Crystal record: VNbSi2 (R-3m)

VNbSi2 was built from TaNbAs2 (R-3m; itself made from NbN by substitution) by replacing As by Si, then replacing Ta by V.

Structure relaxed by r2SCAN in the program VASP. Relaxed separately: PBEsol (VASP) and the machine-learned potential PET-OMat-S.

Computing times, on virtual CPUs of a shared AMD EPYC server
Method | k-points | One run
r2SCAN (VASP) | 12×12×12 | not given
r2SCAN (GPAW) | 12×12×12 | 2.6 min on 8 CPUs
PBEsol (VASP) | 12×12×12 | not given
revTPSS (VASP) | 12×12×12 | not given
PET-OMat-S | n/a | under 1 s on 1 CPU
One run is the wall time to compute the 4-atom cell from scratch, at fixed geometry with those k-points, plus any analysis of its bands, orbitals and charges, which differs between methods.

A machine-learned potential finds that this structure, once disturbed, distorts and gains at least 338 meV per atom. The Fermi velocity is from interpolated bands, which at times puts it 10 to 20% too low. The density of states is a broadened average over interpolated bands, and can be 20% or more from the value at the Fermi level itself.

The crystal is trigonal (R-3m). Its primitive cell in extended XYZ format, in Å:
4
Lattice="1.8083 3.132 0 -1.8083 3.132 0 0 -2.088 5.5067" pbc="T T T"
Si 0 0 4.008
Si 0 4.176 1.498
Nb 0 0 0
V 0 2.088 2.753

Property | r2SCAN | PBEsol | PET-OMat-S
Formation energy (eV/atom) | −0.107 | −0.160 | −0.115
Volume per atom (Å³) | 15.59 | 15.24 | 15.85
Bulk modulus (GPa) | n/a | n/a | 152
Density of states at E_F (states/eV per atom) | 0.78 | 0.82 | n/a
Mean Fermi velocity (10⁵ m/s) | 4.1 | 3.8 | n/a

It has no band gap in r2SCAN, and the states at the Fermi level are mainly V d and Nb d.

At 0 K, PET-OMat-S finds it unstable, with imaginary vibration in a supercell of 32 atoms (down to 57i cm⁻¹).